Crystal record: Cu6SnMoS8 (Pm)

The starting structure is that of Cu3AsS4 (Pmn2_1), with As replaced by equal parts of Sn and Mo in one ordered arrangement.

How was it computed?
GPAW relaxed the cell in PBEsol, with GPAW's PBE PAW data sets, plane waves to 550 eV, Gaussian smearing of 0.02 eV. That geometry also served for the hybrid PBE0 (VASP) and PBE+U (VASP; U = 4 eV on Cu d).

Computing times, on virtual CPUs of a shared server
Method | k-points | One run
PBEsol (GPAW) | 4×4×4 | 2.3 min on 6 CPUs
PBE+U (VASP) | 4×4×4 | not given
PBE0 (VASP) | 3×2×2 | not given
One run is the wall time to compute the 16-atom cell from scratch, at fixed geometry with those k-points, plus any analysis of its bands, orbitals and charges, which differs between methods.

The PBE0 k-mesh misses a band edge, which was reached by a step of 0.14 eV along the PBEsol bands. The formation energy's elemental references include the S8 molecule.

What does the calculation predict?
Property | Method and value
Band gap (eV) | PBEsol gives 0.12, PBE0 gives 1.33, PBE+U gives 0.28
Formation energy (eV/atom) | PBEsol gives −0.382
Volume per atom (Å³) | PBEsol gives 18.38

What is known of its stability?
At 0 K, the machine-learned potential PET-MAD-S 1.6 finds no imaginary vibration in a supercell of 64 atoms.

Where are the atoms?
The crystal is monoclinic (Pm). Its primitive cell in extended XYZ format, in Å:
16
Lattice="0 6.1796 -0.0008 7.4536 0 0 0 0.0121 -6.3863" pbc="T T T"
S 1.708 2.331 -4.206
S 1.879 5.401 -2.13
S 5.575 5.401 -2.13
S 5.746 2.331 -4.206
S 3.727 2.296 -1.194
S 0 5.454 -5.37
S 0 2.16 -1.09
S 3.727 5.537 -5.263
Cu 3.727 0.031 -1.041
Cu 1.827 3.14 -2.085
Cu 5.627 3.14 -2.085
Cu 5.617 0.071 -4.235
Cu 0 3.195 -5.421
Cu 1.837 0.071 -4.235
Mo 0 6.109 -1.113
Sn 3.727 3.11 -5.292